Relaxed structures: Fe2PdNi6

Films of Fe2PdNi6 with (001) faces were cut to different thicknesses. Each has the bulk's composition, and bare surfaces. Indices refer to the conventional cell of the ordered crystal (C2/m). The in-plane lattice was held at the bulk's, and all atoms relaxed.

The (001) surface of Fe2PdNi6 (C2/m), 7.1 Å film, spin-polarized, relaxed in PBEsol:
9
Lattice="3.5346 0 0 -1.7673 3.96 0 0 0 19.3932" pbc="T T F"
Ni 0 3.939 6.632
Ni 0 1.558 7.298
Fe 1.767 3.149 7.981
Ni 1.767 0.774 8.84
Pd 0 2.361 9.697
Ni 1.767 3.948 10.553
Fe 1.767 1.572 11.412
Ni 0 3.164 12.095
Ni 0 0.782 12.761

The (001) surface of Fe2PdNi6 (C2/m), 14.3 Å film, spin-polarized, relaxed in PBEsol:
18
Lattice="3.5346 0 0 -1.7673 3.96 0 0 0 26.5334" pbc="T T F"
Ni 0 3.932 6.628
Ni 0 1.561 7.291
Fe 1.767 3.155 7.985
Ni 1.767 0.772 8.84
Pd 0 2.36 9.703
Ni 1.767 3.949 10.553
Fe 1.767 1.519 11.36
Ni 0 3.151 12.121
Ni 0 0.768 12.891
Ni 1.767 2.354 13.642
Ni 0 3.931 14.412
Fe 0 1.603 15.173
Ni 1.767 3.133 15.981
Pd 1.767 0.761 16.83
Ni 0 2.35 17.693
Fe 1.767 3.927 18.549
Ni 1.767 1.561 19.242
Ni 0 3.149 19.905

The (001) surface of Fe2PdNi6 (C2/m), 21.4 Å film, spin-polarized, relaxed in PBEsol:
27
Lattice="3.5346 0 0 -1.7673 3.96 0 0 0 33.6737" pbc="T T F"
Ni 0 3.946 6.634
Ni 0 1.574 7.296
Fe 1.767 3.169 7.99
Ni 1.767 0.785 8.846
Pd 0 2.374 9.706
Ni 0 0.001 10.554
Fe 1.767 1.528 11.36
Ni 0 3.16 12.122
Ni 0 0.775 12.893
Ni 1.767 2.359 13.642
Ni 0 3.936 14.413
Fe 0 1.61 15.175
Ni 1.767 3.132 15.982
Pd 1.767 0.761 16.837
Ni 0 2.35 17.692
Fe 1.767 3.872 18.498
Ni 1.767 1.546 19.261
Ni 0 3.123 20.031
Ni 0 0.747 20.78
Ni 1.767 2.322 21.552
Fe 0 3.954 22.313
Ni 0 1.522 23.119
Pd 1.767 3.108 23.968
Ni 1.767 0.737 24.828
Fe 0 2.314 25.684
Ni 1.767 3.908 26.378
Ni 1.767 1.536 27.04
